Relaxed structures: Pb2GaVO6

In Pb2GaVO6, every V atom was replaced by Sb or Bi. Each began in the structure of Pb2GaVO6, and the atoms and the lattice relaxed within its symmetry.

Pb2GaSbO6 (P4/mmm), unstable to distortion according to a learned potential, relaxed in PBEsol (VASP):
{"group": "P4/mmm", "cell": {"a": 3.955, "c": 8.009}, "sites": [["Ga", "1d", 0.5, 0.5, 0.5], ["O", "2e", 0, 0.5, 0.5], ["O", "2f", 0, 0.5, 0], ["O", "2h", 0.5, 0.5, 0.2458], ["Pb", "2g", 0, 0, 0.2803], ["Sb", "1c", 0.5, 0.5, 0]]}

Pb2GaBiO6 (P4/mmm), held on the lattice of Pb2GaVO6, relaxed in PBEsol (VASP):
{"group": "P4/mmm", "cell": {"a": 3.862, "c": 7.79}, "sites": [["Bi", "1c", 0.5, 0.5, 0], ["Ga", "1d", 0.5, 0.5, 0.5], ["O", "2e", 0, 0.5, 0.5], ["O", "2f", 0, 0.5, 0], ["O", "2h", 0.5, 0.5, 0.2581], ["Pb", "2g", 0, 0, 0.2838]]}
